Crystal record: ScTiZn (P4/nmm)

This crystal was derived from ScTiCu (P4/nmm) by replacing Cu by Zn.

How was it computed?
Our DFT code relaxed the cell in r2SCAN, with our DFT code's soft PAW datasets, plane waves to 500 eV, Gaussian smearing of 0.1 eV. A copy was also relaxed with the hybrid HSE06 (our DFT code).

Computing times, on virtual CPUs of a shared AMD EPYC server
Method | k-points | One run
r2SCAN (our DFT code) | 12×12×3 | 33 s on 1 CPU
r2SCAN+SOC (our DFT code) | 12×12×3 | 80 s on 1 CPU
HSE06 (our DFT code) | 10×10×3 | 57 s on 4 CPUs
HISS (our DFT code) | 10×10×3 | 38 s on 4 CPUs
PBEsol+DMFT (w2dynamics) | 14×14×4 | not given
One run is the wall time to compute the 6-atom cell from scratch, at fixed geometry with those k-points, plus any analysis of its bands, orbitals and charges, which differs between methods. DMFT's k-points and times are for primitive cells, which can have fewer atoms, and one run covers its bands and all the iterations of its loop.

The plasma energy is the unscreened one, from the bands' slopes on the Fermi surface, which was sampled on a fine grid of its own, and not on the k-mesh. It is not the plasmon's energy, which is shifted by transitions between bands. Among metals that have been measured, Drude fits to optical data mostly come within 10% of such values for simple and noble metals. They are up to about 40% lower for transition metals and their compounds, and lower still for strongly correlated ones. The mean over directions is a root mean square, and can be far from the value in any one direction: here the values in the basal plane and along c differ by a factor of up to 1.9. The resistivity is only the part that phonons cause in a perfect, ordered crystal, by the Boltzmann equation with harmonic phonons and no thermal expansion. In tests, half of 74 compounds measured 1.1 to 2 times r2SCAN's value, or 1.2 to 2.1 times PBEsol's, in part from their defects. A quarter measured more, carbides often several times as much, and a few about a third less than was computed. With a mean free path under about 3 nm a real metal's resistivity begins to saturate. That is left out, and may be why PBEsol puts titanium's and vanadium's about 25% high. Vanadium's is 60% high in r2SCAN, which makes its coupling too strong. The mean over directions is the inverse of the mean conductivity, and is near a polycrystal's value. HSE06 tends to make a metal's bands too wide and its moments too large, so a GGA is often nearer to measurement.

Where are the atoms?
The crystal is tetragonal, P4/nmm (No. 129, origin choice 1), with a = 3.128 Å, c = 11.203 Å. Its sites are Sc 2c (1/2, 0, 0.1130); Ti 2c (1/2, 0, 0.4238); Zn 2c (0, 1/2, 0.2800).

What does the calculation predict?
Property | Method and value
Formation energy (eV/atom) | r2SCAN gives −0.221, HSE06 gives −0.206
Volume per atom (Å³) | r2SCAN gives 18.27, HSE06 gives 18.41
Resistivity from phonons at 300 K (mean over directions), in μΩ cm | r2SCAN gives 54.2
Drude plasma energy (mean over directions), in eV | r2SCAN gives 2.96

It has no band gap in r2SCAN, and the states at the Fermi level are mainly Sc d and Ti d. It has none in HSE06 or HISS either. Local-orbital LDA in the program SIESTA disagrees on the volume per atom, giving 16.91 Å³. Dynamical mean-field theory (PBEsol+DMFT in w2dynamics; U = 3.7 eV and J = 0.57 eV on Ti d) describes the paramagnet at 600 K. Such results depend on U and J. The paramagnet is a Fermi liquid. It has a mass enhancement of 1.1 and no large unscreened d moment.

What is known of its stability?
At 0 K, r2SCAN finds no imaginary vibration in a supercell of 192 atoms.